Relaxed structures from a DFT study of interstitial C in GeO2 (P42/mnm)

They can include metastable forms and reference structures, such as a clean host or a free molecule. Learned potentials proposed many of the starting structures, and made any amorphous part.

A periodic cell (CGe78O156, charge +2), relaxed in r2SCAN:
235
Lattice="0 13.235 2.8701 -13.235 0 2.8701 8.8233 4.4117 11.4803" pbc="T T T"
O -5.273 0.867 1.436
O -0.85 0.863 1.444
Ge -2.189 2.195 1.427
O -0.845 5.292 1.443
O -3.177 5.635 2.669
Ge -4.478 4.255 2.784
Ge 0.049 4.414 2.841
Ge -13.228 0.006 2.873
O -7.496 1.33 2.854
O -11.889 1.354 2.871
O -3.058 1.364 2.874
O 1.344 1.363 2.873
O -5.818 3.036 2.888
O -1.361 3.119 2.874
O -7.437 5.74 2.893
Ge 0.074 8.856 2.887
O -3.075 10.184 2.886
O -1.337 11.883 2.874
O -1.196 7.36 3.078
O -9.686 0.865 4.313
Ge -6.673 2.143 4.306
Ge -11.024 2.203 4.302
Ge -2.187 2.21 4.304
Ge 2.212 2.203 4.308
O -7.972 3.531 4.303
O -12.372 3.556 4.288
O -3.571 3.564 4.305
O 0.837 3.57 4.304
O -9.66 5.271 4.301
O -5.062 5.405 4.304
O -0.737 5.413 4.303
Ge -3.283 6.344 4.305
Ge -11.006 6.621 4.296
Ge 2.259 6.619 4.301
Ge -6.667 6.686 4.304
C -1.413 6.677 4.305
O -7.968 8 4.302
O 0.963 8.012 4.305
O -3.665 8.072 4.306
O -9.683 9.696 4.303
O -5.325 9.739 4.306
O -0.836 9.685 4.307
Ge -2.194 11.044 4.309
Ge -6.651 11.074 4.304
O -3.551 12.388 4.308
O 0.867 12.386 4.308
O -1.197 7.36 5.532
O -5.816 3.034 5.724
O -10.18 3.073 5.743
O -1.363 3.117 5.734
O 3.058 3.071 5.74
Ge -8.816 4.399 5.737
O -7.435 5.74 5.716
O -11.852 5.762 5.734
O 1.38 5.76 5.737
O -10.137 7.475 5.728
O -5.746 7.482 5.745
O 3.097 7.471 5.744
Ge -8.827 8.85 5.745
Ge 0.074 8.855 5.725
O -11.869 10.199 5.739
O -7.484 10.192 5.748
O -3.076 10.189 5.732
O 1.363 10.201 5.745
O -10.168 11.898 5.739
O -5.769 11.906 5.748
O -1.336 11.887 5.746
Ge -8.848 13.241 5.74
Ge -4.409 13.24 5.741
Ge 0.012 13.238 5.745
Ge -4.477 4.255 5.826
Ge 0.049 4.411 5.766
Ge -4.477 8.925 5.764
O -3.179 5.637 5.941
O -3.516 7.985 7.122
O -0.883 9.629 7.139
Ge -6.64 2.177 7.206
O -7.96 3.544 7.178
O -3.592 3.473 7.23
O 5.273 3.542 7.183
O 0.859 3.552 7.188
O -5.335 5.199 7.201
O -9.651 5.271 7.17
O -0.851 5.291 7.16
O 3.563 5.265 7.177
Ge -6.619 6.608 7.181
Ge -2.21 6.599 7.191
Ge 2.229 6.617 7.174
O -7.952 7.971 7.165
O 0.866 7.961 7.165
O -9.681 9.69 7.182
O -5.282 9.7 7.208
O 3.557 9.683 7.172
Ge -2.2 11.03 7.173
Ge 2.22 11.036 7.186
Ge -11.012 11.051 7.178
Ge -6.637 11.062 7.184
O -7.976 12.391 7.177
O -3.549 12.385 7.176
O 0.87 12.385 7.178
O -5.272 14.1 7.179
O -0.849 14.105 7.176
O -5.771 3.043 8.63
O -1.354 3.074 8.606
O 3.06 3.07 8.608
Ge -8.812 4.406 8.618
Ge -4.431 4.399 8.643
Ge -0.004 4.418 8.614
Ge 4.418 4.41 8.613
O -7.481 5.767 8.617
O -3.079 5.755 8.616
O 1.345 5.759 8.598
O 5.764 5.759 8.61
O -5.731 7.46 8.599
O -1.35 7.47 8.587
O 3.069 7.476 8.604
Ge -8.808 8.827 8.61
Ge -4.394 8.816 8.615
Ge 0.004 8.823 8.6
Ge 4.417 8.823 8.599
O -7.478 10.182 8.611
O -3.059 10.168 8.601
O 1.338 10.177 8.602
O -10.166 11.896 8.618
O -5.763 11.902 8.615
O -1.334 11.878 8.603
O 3.067 11.885 8.62
Ge -8.834 13.228 8.622
Ge -4.407 13.236 8.615
Ge 0.009 13.233 8.61
Ge 4.41 13.225 8.62
O -7.491 14.563 8.63
O -3.058 14.597 8.606
O 1.345 14.595 8.611
O 0.844 3.563 10.044
O -0.87 5.277 10.036
O 3.556 5.271 10.041
Ge -6.613 6.621 10.049
Ge -2.214 6.614 10.049
Ge 2.202 6.612 10.03
Ge 6.621 6.617 10.043
O -7.947 7.973 10.041
O -3.542 7.964 10.042
O 0.853 7.961 10.034
O 5.27 7.961 10.034
O -5.265 9.681 10.039
O -0.864 9.675 10.032
O 3.544 9.679 10.029
Ge -6.613 11.031 10.048
Ge -2.202 11.028 10.043
Ge 2.202 11.027 10.048
O -3.548 12.378 10.044
O 0.869 12.383 10.047
O -5.267 14.098 10.05
O -0.852 14.095 10.037
Ge 2.218 15.432 10.049
O -3.558 3.547 10.059
O -5.28 5.262 10.061
O -7.969 12.372 10.055
O 5.279 12.365 10.053
O -9.685 14.092 10.056
O 3.556 14.083 10.054
Ge -2.191 15.426 10.051
Ge 4.393 8.812 11.447
Ge -4.414 4.411 11.493
Ge -0.022 4.421 11.474
Ge 4.414 4.418 11.477
O 5.778 5.743 11.473
O -3.071 5.76 11.482
O 1.33 5.75 11.462
O -5.751 7.478 11.48
O -1.349 7.477 11.475
O 3.047 7.462 11.464
O 7.478 7.488 11.481
Ge -4.41 8.829 11.475
Ge -0.004 8.821 11.47
O -7.472 10.168 11.478
O -3.058 10.171 11.477
O 1.333 10.177 11.473
O 5.751 10.162 11.473
O -5.754 11.887 11.483
O -1.341 11.887 11.476
O 3.086 11.869 11.493
O 7.477 11.879 11.502
Ge -4.407 13.23 11.488
Ge 0.005 13.232 11.48
Ge 4.428 13.218 11.479
O -7.484 14.565 11.501
O -3.051 14.562 11.487
O 1.341 14.588 11.479
O 5.764 14.567 11.498
O -5.267 5.271 12.922
O -0.872 5.275 12.911
Ge -2.212 6.623 12.912
Ge 2.177 6.595 12.887
O 5.231 7.885 12.86
O -3.551 7.971 12.909
O 0.859 7.961 12.909
O 3.489 9.613 12.889
O -5.266 9.689 12.914
O -0.845 9.687 12.915
Ge -6.617 11.021 12.91
Ge -2.201 11.03 12.912
Ge 2.2 11.018 12.911
Ge 6.616 11.008 12.898
O -3.553 12.368 12.925
O 0.865 12.378 12.922
O -5.271 14.08 12.928
O -0.86 14.098 12.907
O 3.54 14.106 12.884
Ge -6.618 15.428 12.934
Ge -2.213 15.438 12.912
Ge 6.621 15.438 12.927
Ge 2.184 15.468 12.907
O 5.271 16.78 12.918
O 5.306 12.391 12.972
O 7.942 14.037 12.953
O -1.347 7.477 14.348
Ge -4.406 8.83 14.335
Ge -0.001 8.814 14.345
O -1.336 11.893 14.345
O 3.077 11.892 14.345
Ge -0.009 13.259 14.34
Ge 4.346 13.335 14.329
O 1.339 14.6 14.342
O -1.352 16.303 14.34
O 3.054 16.314 14.344
O -3.054 10.171 14.352
Ge -4.404 13.232 14.36
O -3.069 14.584 14.359
O -5.749 16.279 14.367
O -3.544 12.372 15.794
Ge -2.2 15.457 15.777
O -3.548 16.792 15.791
O 0.836 16.802 15.781

A periodic cell (CGe78O156, charge +4), relaxed in r2SCAN:
235
Lattice="0 13.235 2.8701 -13.235 0 2.8701 8.8233 4.4117 11.4803" pbc="T T T"
Ge -2.2 2.384 1.415
O -0.866 5.278 1.433
O -1.008 0.752 1.546
O -5.393 0.7 1.735
O -11.943 1.359 2.904
O -7.566 1.417 2.873
O 1.356 1.424 2.869
O -3.137 1.55 2.87
O -5.785 3.09 2.872
O -1.304 3.11 2.872
Ge -4.448 4.491 2.87
Ge 0.037 4.47 2.873
O -3.077 5.792 2.872
O 1.361 5.786 2.877
O -1.34 7.479 2.871
Ge 0.033 8.79 2.851
O -1.315 11.808 2.874
Ge -2.174 10.815 4.23
Ge -6.667 10.986 4.246
O -9.71 0.855 4.312
Ge 2.233 2.249 4.319
Ge -11.016 2.258 4.287
Ge -6.734 2.332 4.292
Ge -2.202 2.389 4.328
O -12.373 3.582 4.303
O -8.012 3.627 4.299
O -3.562 3.632 4.294
O 0.869 3.577 4.308
O -9.713 5.297 4.318
O -5.309 5.289 4.314
O -0.861 5.274 4.317
Ge -11.029 6.644 4.304
Ge -6.649 6.638 4.305
Ge -2.204 6.627 4.308
Ge 2.233 6.614 4.319
O 0.891 7.946 4.299
O -7.957 8.007 4.303
O -3.564 7.978 4.3
O -0.808 9.622 4.314
O -9.665 9.702 4.31
O -5.262 9.724 4.319
O -3.409 12.34 4.327
O 0.87 12.376 4.299
O -7.463 1.351 5.697
O -5.731 3.025 5.689
O -10.161 3.084 5.737
Ge -4.426 4.449 5.746
O -7.5 5.784 5.743
O -3.074 5.78 5.744
O -10.159 7.483 5.747
O -5.774 7.479 5.743
O -1.34 7.472 5.748
Ge 0.061 8.747 5.748
Ge -8.832 8.818 5.741
Ge -4.435 8.793 5.742
O -3.036 10.116 5.741
O -11.884 10.162 5.743
O -7.432 10.217 5.742
O 1.349 10.161 5.745
O -1.332 11.816 5.74
O -10.177 11.874 5.744
O -5.734 12.046 5.743
Ge -8.882 13.232 5.742
C -5.526 13.324 5.743
Ge 0.214 13.278 5.738
O -1.322 3.059 5.759
O 3.073 3.062 5.753
Ge -8.842 4.449 5.76
Ge 0.033 4.444 5.752
O 1.367 5.767 5.754
O 3.082 7.466 5.756
Ge -2.592 13.125 5.75
O -5.393 13.937 6.879
O -1.018 13.985 7.056
Ge -6.606 2.198 7.152
Ge -2.229 2.204 7.175
O 5.286 3.545 7.181
O -7.952 3.556 7.16
O -3.558 3.556 7.153
O 0.865 3.557 7.178
O -9.681 5.267 7.2
O -5.291 5.261 7.176
O -0.851 5.272 7.182
O 3.57 5.252 7.191
Ge -6.629 6.614 7.181
Ge -2.202 6.612 7.185
Ge 2.241 6.589 7.203
O 0.9 7.932 7.197
O -7.945 7.991 7.175
O -3.561 7.972 7.184
O -0.806 9.613 7.177
O -9.651 9.686 7.184
O -5.261 9.72 7.164
O 3.56 9.657 7.184
Ge -2.171 10.806 7.249
Ge -11.008 10.992 7.176
Ge -6.666 10.983 7.236
Ge 2.238 10.992 7.182
O -3.416 12.336 7.159
O -7.947 12.39 7.162
O 0.87 12.378 7.177
O -3.12 14.612 8.52
O -5.745 3.048 8.585
O -1.347 3.056 8.601
O 3.073 3.059 8.607
Ge -8.798 4.401 8.622
Ge -4.411 4.407 8.61
Ge 0.002 4.408 8.618
Ge 4.418 4.392 8.624
O 1.372 5.739 8.639
O 5.746 5.745 8.63
O -7.482 5.762 8.617
O -3.069 5.756 8.611
O 3.093 7.445 8.644
O -5.773 7.471 8.611
O -1.342 7.468 8.62
Ge -8.82 8.792 8.627
Ge -4.442 8.789 8.624
Ge 0.047 8.769 8.637
Ge 4.424 8.811 8.626
O -7.484 10.17 8.648
O 1.344 10.166 8.61
O -1.319 11.812 8.599
O -10.178 11.885 8.608
O -5.725 11.889 8.573
O 3.066 11.881 8.602
Ge -8.829 13.238 8.607
Ge -4.348 13.168 8.59
Ge -0.021 13.202 8.61
Ge 4.411 13.237 8.601
O 1.293 14.596 8.568
O -3.086 10.127 8.655
O -3.551 3.554 10.042
O -5.282 5.258 10.047
Ge 6.596 6.605 10.049
O -5.284 9.679 10.046
O -0.86 9.659 10.031
O 3.534 9.666 10.047
Ge 2.199 11.034 10.043
O -7.953 12.387 10.027
O -3.52 12.372 10.027
O 0.854 12.389 10.035
O 5.265 12.383 10.034
O -9.688 14.1 10.034
O -5.257 14.07 9.973
O -0.907 14.071 10.006
O 3.537 14.093 10.028
Ge 2.189 15.431 10.033
O 0.875 3.56 10.061
O 3.577 5.229 10.113
O -0.855 5.268 10.054
Ge -6.618 6.604 10.058
Ge -2.214 6.611 10.052
Ge 2.231 6.588 10.076
O -3.572 7.948 10.056
O 0.883 7.947 10.084
O -7.954 7.956 10.061
O 5.27 7.96 10.076
Ge -6.613 11.033 10.07
Ge -2.189 11.01 10.069
Ge 4.485 4.335 11.498
Ge -4.42 4.405 11.479
Ge -0.014 4.408 11.486
O -3.088 5.756 11.489
O 1.365 5.75 11.53
O 3.102 7.423 11.537
O -5.766 7.459 11.496
O -1.357 7.468 11.489
O 7.501 7.466 11.464
Ge -4.423 8.819 11.484
Ge -0.034 8.842 11.473
Ge 4.396 8.859 11.481
O -7.482 10.176 11.49
O -3.075 10.173 11.48
O 1.322 10.185 11.472
O 5.751 10.184 11.481
O -5.753 11.895 11.472
O -1.345 11.89 11.476
O 3.051 11.895 11.472
Ge -4.417 13.241 11.459
Ge -0.013 13.244 11.469
Ge 4.403 13.236 11.467
O -7.468 14.576 11.451
O -3.081 14.586 11.462
O 1.326 14.594 11.464
O 5.759 14.575 11.462
O 5.707 5.78 11.57
O -5.316 5.236 12.945
O -0.89 5.257 12.919
Ge -2.24 6.616 12.916
Ge 2.091 6.737 12.931
O -3.561 7.973 12.922
O 0.815 8.035 12.925
O 5.263 8.04 12.932
O -5.278 9.687 12.914
O -0.894 9.708 12.902
O 3.514 9.7 12.909
Ge -6.623 11.039 12.919
Ge 6.613 11.049 12.91
Ge -2.227 11.051 12.91
Ge 2.171 11.054 12.903
O -3.557 12.388 12.896
O 0.846 12.398 12.907
O 5.251 12.374 12.904
O -5.272 14.094 12.893
O -0.874 14.1 12.901
O 3.541 14.1 12.908
O 7.976 14.075 12.91
Ge -6.615 15.432 12.892
Ge -2.21 15.447 12.909
Ge 2.208 15.448 12.889
Ge 6.646 15.41 12.877
O 5.311 16.769 12.929
O -1.352 7.484 14.334
Ge -4.394 8.866 14.345
Ge -0.062 8.898 14.348
O 1.314 10.204 14.348
O -5.759 11.896 14.344
O -1.351 11.901 14.346
Ge -4.413 13.239 14.33
Ge -0.029 13.238 14.337
Ge 4.378 13.21 14.335
O 5.743 14.538 14.302
O -3.065 14.582 14.343
O 1.336 14.588 14.314
O -5.746 16.285 14.334
Ge 8.8 17.61 14.344
O -3.066 10.194 14.351
O 3.041 11.896 14.351
O -1.343 16.294 14.354
O 3.103 16.299 14.389
O -3.542 12.378 15.767
Ge -2.215 15.436 15.778
O -3.555 16.79 15.789
O 0.879 16.802 15.805

A periodic cell (CGe78O156), relaxed in r2SCAN:
235
Lattice="0 13.235 2.8701 -13.235 0 2.8701 8.8233 4.4117 11.4803" pbc="T T T"
O -5.276 0.855 1.435
O -0.865 5.268 1.426
O -1.02 0.754 1.544
Ge -2.221 2.196 1.454
O -7.466 1.356 2.866
O -3.121 1.38 2.896
O -10.146 3.09 2.874
O -5.759 3.071 2.864
O -1.345 3.056 2.876
Ge -8.802 4.435 2.871
Ge -4.411 4.413 2.868
Ge -0.008 4.418 2.872
O -3.066 5.758 2.861
O 1.347 5.765 2.87
O -5.76 7.477 2.877
O -1.351 7.475 2.862
Ge -0.005 8.819 2.871
O -1.443 11.795 2.889
O 1.335 1.334 2.962
Ge -0.185 13.051 2.952
C -12.084 1.15 3.23
O -9.652 0.872 4.309
Ge -6.615 2.21 4.304
Ge -2.216 2.206 4.315
Ge 2.194 2.193 4.35
O -12.365 3.585 4.312
O -7.961 3.562 4.307
O -3.555 3.563 4.307
O 0.859 3.561 4.31
O -9.676 5.277 4.307
O -5.278 5.273 4.301
O -0.863 5.273 4.3
Ge -11.028 6.625 4.307
Ge -6.623 6.619 4.31
Ge -2.211 6.617 4.29
Ge 2.207 6.619 4.305
O -7.969 7.967 4.306
O -3.564 7.955 4.303
O 0.856 7.961 4.301
O -9.682 9.7 4.311
O -5.283 9.674 4.307
O -0.871 9.67 4.311
Ge -6.621 11.026 4.308
Ge -2.265 10.972 4.343
O -3.57 12.364 4.316
Ge -11.005 2.233 4.397
O 0.755 12.216 4.412
O -5.761 3.067 5.738
O -1.35 3.065 5.743
Ge -8.815 4.424 5.746
Ge -4.417 4.413 5.738
Ge 0.002 4.413 5.736
O -7.479 5.764 5.742
O -3.069 5.757 5.72
O 1.351 5.761 5.737
O -10.17 7.483 5.741
O -5.77 7.471 5.742
O -1.348 7.477 5.72
O 3.07 7.48 5.737
Ge -8.825 8.829 5.741
Ge -4.433 8.806 5.74
Ge 0.005 8.82 5.74
O -11.882 10.157 5.745
O -7.479 10.171 5.741
O -10.223 11.945 5.742
O -5.767 11.887 5.742
Ge -8.809 13.248 5.729
Ge -4.421 13.236 5.749
O -10.163 3.075 5.782
O 3.065 3.063 5.753
O -3.097 10.142 5.766
O 1.384 10.118 5.761
O -1.389 11.851 5.767
Ge -0.023 13.212 5.793
Ge -2.205 6.619 7.135
Ge -6.619 2.206 7.173
Ge -2.209 2.209 7.179
O -3.562 3.549 7.171
O -7.961 3.558 7.177
O 0.863 3.554 7.173
O 5.269 3.551 7.174
O -9.677 5.276 7.177
O -5.28 5.266 7.17
O -0.852 5.273 7.161
O 3.553 5.267 7.172
Ge -6.622 6.616 7.183
Ge 2.214 6.618 7.17
O -7.965 7.968 7.175
O -3.563 7.958 7.166
O 0.861 7.955 7.172
O -9.673 9.695 7.173
O -5.285 9.676 7.175
O -0.856 9.68 7.173
O 3.572 9.685 7.18
Ge -11.038 11.014 7.19
Ge -6.621 11.03 7.177
Ge -2.218 11.022 7.192
Ge 2.215 11.024 7.175
O -7.969 12.373 7.168
O -3.568 12.374 7.183
O 0.844 12.353 7.208
O -5.287 14.09 7.181
O -0.882 14.081 7.208
O -3.071 5.748 8.543
O -5.759 3.064 8.603
O -1.347 3.069 8.609
O 3.068 3.063 8.617
Ge -8.822 4.413 8.612
Ge -4.419 4.405 8.608
Ge 0.01 4.413 8.598
Ge 4.416 4.413 8.608
O -7.477 5.76 8.613
O 1.362 5.761 8.603
O 5.745 5.77 8.605
O -5.758 7.473 8.61
O -1.342 7.482 8.567
O 3.09 7.471 8.602
Ge -8.818 8.825 8.613
Ge -4.417 8.825 8.601
Ge 0.015 8.832 8.595
Ge 4.43 8.82 8.61
O -7.478 10.175 8.61
O -3.068 10.172 8.614
O 1.369 10.172 8.608
O -10.177 11.895 8.612
O -5.762 11.888 8.611
O -1.36 11.896 8.618
O 3.076 11.896 8.603
Ge -8.817 13.231 8.612
Ge -4.417 13.238 8.614
Ge -0.006 13.23 8.633
Ge 4.422 13.243 8.61
O -7.476 14.586 8.61
O -3.075 14.588 8.618
O 1.341 14.577 8.643
Ge -2.219 6.603 9.943
O -3.561 3.549 10.044
O 0.863 3.547 10.04
O -5.274 5.263 10.043
O -0.832 5.282 10.012
O 3.561 5.266 10.044
Ge -6.609 6.613 10.049
Ge 2.224 6.621 10.033
Ge 6.628 6.595 10.047
O -7.946 7.969 10.043
O -3.544 7.985 10.015
O 0.91 8 10.019
O 5.295 7.967 10.05
O -5.277 9.682 10.041
O -0.818 9.729 10.02
O 3.566 9.684 10.041
Ge -6.616 11.031 10.044
Ge -2.203 11.04 10.045
Ge 2.229 11.045 10.03
O -7.959 12.378 10.045
O -3.555 12.382 10.046
O 5.272 12.373 10.041
O -5.275 14.094 10.047
O 3.552 14.091 10.046
O 0.862 12.373 10.057
O -9.672 14.097 10.052
O -0.863 14.093 10.059
Ge 2.21 15.44 10.061
O -3.012 5.809 11.343
O -1.255 7.569 11.301
Ge 0.076 8.897 11.443
Ge -4.374 4.449 11.496
Ge 0.012 4.417 11.459
Ge 4.408 4.405 11.483
O 1.369 5.765 11.462
O 5.745 5.763 11.489
O 7.534 7.422 11.486
O -5.73 7.455 11.488
O 3.078 7.482 11.476
Ge -4.406 8.83 11.462
Ge 4.422 8.826 11.475
O -7.468 10.171 11.48
O -3.058 10.186 11.469
O 1.384 10.199 11.479
O 5.762 10.173 11.474
O -5.754 11.887 11.478
O -1.341 11.894 11.485
O 3.074 11.893 11.477
Ge -4.41 13.238 11.48
Ge 0.003 13.24 11.489
Ge 4.41 13.23 11.475
O -7.471 14.586 11.483
O -3.064 14.585 11.483
O 1.349 14.582 11.488
O 5.745 14.566 11.462
Ge -1.954 6.868 12.748
O -5.357 5.181 12.917
O -0.772 5.344 12.872
Ge 2.214 6.621 12.906
O -3.481 8.045 12.877
O 0.855 7.971 12.896
O 5.282 7.975 12.911
O -5.273 9.674 12.91
O -0.851 9.678 12.897
O 3.558 9.687 12.912
Ge -6.613 11.032 12.911
Ge -2.203 11.037 12.912
Ge 2.225 11.049 12.918
Ge 6.616 11.03 12.907
O -3.553 12.375 12.913
O 0.863 12.38 12.922
O 5.263 12.368 12.911
O -5.27 14.091 12.913
O -0.854 14.104 12.92
O 3.545 14.085 12.913
O 7.956 14.086 12.914
Ge -6.607 15.45 12.913
Ge 2.209 15.438 12.92
Ge 6.582 15.404 12.886
Ge -2.207 15.451 12.916
O 5.263 16.777 12.916
O -3.063 5.745 13.521
Ge -4.4 8.837 14.341
O -3.058 10.182 14.35
O 1.354 10.18 14.344
O -5.756 11.887 14.346
Ge -4.408 13.238 14.347
Ge 4.402 13.227 14.349
O -3.051 14.566 14.343
O 5.729 14.553 14.349
O -5.77 16.288 14.346
O -1.343 11.891 14.351
Ge -0.005 13.245 14.355
O 1.346 14.582 14.354
O -1.365 16.327 14.357
O 3.062 16.296 14.354
O -3.554 12.378 15.785
Ge -2.229 15.451 15.785
O -3.645 16.698 15.787
O 0.852 16.784 15.78

A periodic cell (CGe78O156, charge +1, atomic moments summing to 0.7 μB), relaxed in r2SCAN:
235
Lattice="0 13.235 2.8701 -13.235 0 2.8701 8.8233 4.4117 11.4803" pbc="T T T"
O -0.412 1.053 1.219
O -5.245 0.887 1.437
Ge -2.267 2.347 1.423
O -0.905 5.321 1.45
O -2.969 1.323 2.816
O -1.308 3.072 2.847
O -7.478 1.35 2.873
O -10.216 3.029 2.878
O -5.774 3.083 2.871
Ge -8.843 4.41 2.875
Ge -4.438 4.443 2.882
Ge -0.006 4.516 2.91
O -7.488 5.755 2.88
O -3.087 5.78 2.879
O 1.334 5.86 2.916
O -5.77 7.473 2.875
O -1.369 7.501 2.878
Ge -4.443 8.819 2.877
Ge -0.01 8.823 2.872
O 1.4 1.313 3.042
C -12.504 1.694 3.564
O -9.714 0.876 4.316
Ge -6.624 2.213 4.304
Ge -2.174 2.206 4.29
O -7.995 3.55 4.313
O -3.549 3.548 4.283
O 0.86 3.591 4.328
O -9.702 5.266 4.318
O -5.28 5.276 4.317
O -0.881 5.299 4.334
Ge -11.026 6.644 4.319
Ge -6.625 6.623 4.31
Ge -2.228 6.643 4.311
Ge 2.22 6.66 4.328
O -7.952 7.97 4.306
O -3.571 7.98 4.317
O 0.856 7.995 4.318
O -9.651 9.676 4.309
O -5.278 9.694 4.318
O -0.863 9.702 4.309
Ge -6.623 11.044 4.316
Ge -2.257 10.981 4.327
O 0.844 12.306 4.275
O -3.571 12.358 4.306
Ge 2.205 2.217 4.399
O -12.28 3.847 4.402
Ge -10.989 2.331 4.455
O -5.765 3.073 5.732
O -1.336 3.068 5.731
Ge -4.404 4.406 5.733
O -7.474 5.773 5.747
O -3.072 5.767 5.738
O -10.149 7.501 5.748
O -5.764 7.48 5.745
O -1.361 7.5 5.743
Ge -8.795 8.82 5.749
Ge -0.002 8.835 5.746
O -11.881 10.159 5.731
O -7.473 10.181 5.749
O 1.364 10.162 5.746
O -10.196 11.897 5.722
O -5.765 11.91 5.746
O -1.353 11.95 5.695
Ge -8.842 13.25 5.748
Ge -4.404 13.245 5.735
O -10.142 3.098 5.843
O 3.066 3.083 5.786
Ge -8.805 4.449 5.762
Ge 0.009 4.428 5.758
O 1.351 5.785 5.753
O 3.071 7.502 5.76
Ge -4.432 8.826 5.756
O -3.067 10.176 5.769
Ge 0.111 13.194 5.779
Ge -6.621 2.212 7.169
Ge -2.199 2.209 7.165
O -3.55 3.548 7.159
O -7.958 3.571 7.187
O 0.862 3.566 7.191
O 5.264 3.559 7.177
O -9.673 5.301 7.194
O -5.27 5.27 7.164
O -0.86 5.282 7.179
O 3.556 5.288 7.186
Ge -6.604 6.623 7.186
Ge -2.211 6.628 7.169
Ge 2.204 6.63 7.189
O -7.95 7.969 7.187
O -3.562 7.972 7.18
O 0.849 7.973 7.184
O -9.658 9.686 7.179
O -5.276 9.695 7.184
O -0.851 9.714 7.172
O 3.575 9.684 7.182
Ge -11.001 10.997 7.172
Ge -6.62 11.049 7.182
Ge 2.228 11.006 7.184
Ge -2.191 11.06 7.18
O 0.857 12.327 7.213
O -7.987 12.385 7.178
O -3.544 12.394 7.166
O -5.244 14.121 7.162
O -0.834 14.082 7.156
O -5.762 3.067 8.598
O -1.347 3.071 8.604
O 3.065 3.076 8.633
Ge -8.818 4.431 8.622
Ge -4.413 4.405 8.586
Ge -0.001 4.421 8.615
Ge 4.412 4.422 8.613
O -7.471 5.771 8.616
O -3.068 5.756 8.594
O 1.353 5.766 8.622
O 5.756 5.768 8.61
O -5.75 7.483 8.618
O -1.355 7.488 8.602
O 3.066 7.487 8.619
Ge -8.801 8.828 8.621
Ge -4.409 8.839 8.618
Ge -0.004 8.832 8.614
Ge 4.427 8.819 8.619
O -7.468 10.18 8.614
O -3.062 10.185 8.605
O 1.356 10.159 8.617
O -10.189 11.9 8.612
O -5.758 11.905 8.608
O -1.35 11.906 8.616
O 3.064 11.886 8.615
Ge -8.838 13.247 8.619
Ge -4.405 13.248 8.606
Ge -0.001 13.239 8.626
Ge 4.415 13.23 8.615
O -7.478 14.586 8.606
O -3.045 14.584 8.591
O 1.339 14.587 8.666
O -3.563 3.539 10.018
O 0.858 3.558 10.049
O -5.278 5.269 10.015
O -0.857 5.277 10.045
Ge -6.612 6.625 10.049
Ge -2.216 6.615 10.019
Ge 6.635 6.596 10.046
O -3.553 7.971 10.049
O 0.852 7.968 10.05
O -0.858 9.695 10.045
O 3.55 9.688 10.038
Ge -6.613 11.039 10.049
Ge -2.213 11.032 10.046
Ge 2.198 11.032 10.044
O -7.97 12.373 10.043
O -3.556 12.381 10.042
O 5.259 12.37 10.046
O -5.265 14.107 10.035
O -0.859 14.098 10.049
O 3.543 14.091 10.05
O 3.578 5.294 10.06
Ge 2.205 6.628 10.052
O -7.948 7.97 10.055
O 5.27 7.953 10.062
O -5.267 9.687 10.057
O 0.854 12.374 10.053
O -9.663 14.109 10.075
Ge 2.207 15.447 10.085
Ge -4.437 4.403 11.422
O -3.066 5.75 11.448
O -1.35 7.492 11.45
Ge 0.003 4.41 11.478
Ge 4.411 4.413 11.486
O 5.834 5.736 11.518
O 1.356 5.758 11.485
O -5.737 7.459 11.497
O 3.055 7.494 11.487
O 7.468 7.532 11.48
Ge -4.404 8.825 11.495
Ge 0 8.837 11.479
Ge 4.39 8.854 11.469
O -7.466 10.167 11.487
O -3.058 10.167 11.486
O 1.343 10.169 11.483
O 5.745 10.182 11.476
O -5.765 11.9 11.479
O -1.347 11.891 11.478
O 3.051 11.882 11.483
O 7.46 11.907 11.479
Ge -4.414 13.243 11.474
Ge 0 13.239 11.482
Ge 4.382 13.223 11.478
O -7.474 14.581 11.474
O -3.059 14.582 11.466
O 1.345 14.586 11.499
O 5.726 14.56 11.453
O -5.326 5.16 12.881
O -0.853 5.288 12.903
Ge -2.173 6.638 12.853
Ge 2.198 6.628 12.918
O 0.833 7.958 12.921
O 5.229 8.005 12.918
O -5.256 9.695 12.925
O -0.873 9.678 12.922
O 3.538 9.697 12.918
Ge -6.617 11.038 12.916
Ge 2.189 11.027 12.92
Ge -2.204 11.052 12.914
Ge 6.59 11.055 12.915
O -3.563 12.375 12.903
O 0.86 12.374 12.916
O 5.246 12.381 12.917
O -5.269 14.103 12.907
O -0.844 14.097 12.911
O 3.537 14.094 12.92
O 7.956 14.107 12.912
Ge -6.628 15.438 12.897
Ge -2.201 15.434 12.9
Ge 2.201 15.447 12.931
Ge 6.549 15.388 12.877
O 5.259 16.785 12.918
O -3.553 7.949 12.951
O -3.165 5.426 14
O -3.065 10.225 14.346
Ge -4.416 13.239 14.34
Ge 0.012 13.234 14.346
O -3.018 14.521 14.319
O 5.728 14.558 14.349
O -5.803 16.283 14.331
O -1.347 16.298 14.34
Ge -4.393 8.89 14.386
O -1.336 11.899 14.356
O 1.348 14.588 14.362
O 3.056 16.314 14.361
O 7.367 16.25 14.354
O -3.623 16.587 15.643
O -3.563 12.39 15.785
Ge -2.167 15.383 15.758
O 0.847 16.796 15.794
Ge -4.457 17.296 17.065
